Relaxed structures: InSbTe3

In InSbTe3, every Sb atom was replaced by Sc, Ga or Y. Each began in the structure of InSbTe3, and the atoms and the lattice relaxed within its symmetry.

InGaTe3 (Cc), relaxed in PBE (VASP):
{"group": "Cc", "cell": {"a": 13.286, "b": 7.633, "c": 8.274, "beta": 122.65}, "sites": [["Ga", "4a", 0.3107, 0.0758, 0.1713], ["In", "4a", 0.1698, 0.4285, 0.765], ["Te", "4a", 0.0043, 0.3802, 0.3143], ["Te", "4a", 0.1684, 0.047, 0.7842], ["Te", "4a", 0.3468, 0.4184, 0.2152]]}

InGaTe3 (Cc), held on the lattice of InSbTe3, relaxed in PBE (VASP):
{"group": "Cc", "cell": {"a": 11.971, "b": 8.165, "c": 8.134, "beta": 104.46}, "sites": [["Ga", "4a", 0.3109, 0.078, 0.1654], ["In", "4a", 0.1852, 0.4093, 0.8458], ["Te", "4a", 0.1703, 0.0512, 0.8476], ["Te", "4a", 0.3392, 0.4103, 0.1773], ["Te", "4a", 0.4945, 0.1055, 0.7138]]}
